Computed properties of HgGeS2 (P-6m2)

This crystal was modelled from CdSnS2 (P-6m2; itself made from InSe by substitution) by replacing Cd by Hg, then replacing Sn by Ge.

rev-vdW-DF2: plane-wave DFT (VASP), gave the structure

Computing times, on virtual CPUs of a shared server
Method | k-points | One run
rev-vdW-DF2 (VASP) | 10×10×2 | 2.2 min on 6 CPUs
HSE06 (VASP) | 6×6×1 | 5.8 min on 4 CPUs
One run is the wall time to compute the 8-atom cell from scratch, at fixed geometry with those k-points, plus any analysis of its bands, orbitals and charges, which differs between methods.

The cell's proportions changed by 24% as it relaxed. A machine-learned potential finds that this structure, once disturbed, distorts and gains at least 133 meV per atom. The density of states is a broadened average over interpolated bands, and can be 20% or more from the value at the Fermi level itself. The formation energy's elemental references include the S8 molecule. A review of the runs doubts the volume per atom, density of states and formation energy, as the cell's symmetry or starting geometry may have kept it from a lower structure.

Hexagonal, P-6m2 (No. 187), with a = 4.213 Å, c = 14.290 Å
S 2i (2/3, 1/3, 0.3695), 2g (0, 0, 0.1281)
Hg 2i (2/3, 1/3, 0.1577)
Ge 2g (0, 0, 0.4052)

Property | rev-vdW-DF2
Formation energy (eV/atom) | 0.007
Volume per atom (Å³) | 27.45
Density of states at E_F (states/eV per atom) | 0.44

It has no band gap in rev-vdW-DF2, and the states at the Fermi level are mainly S p and Ge p.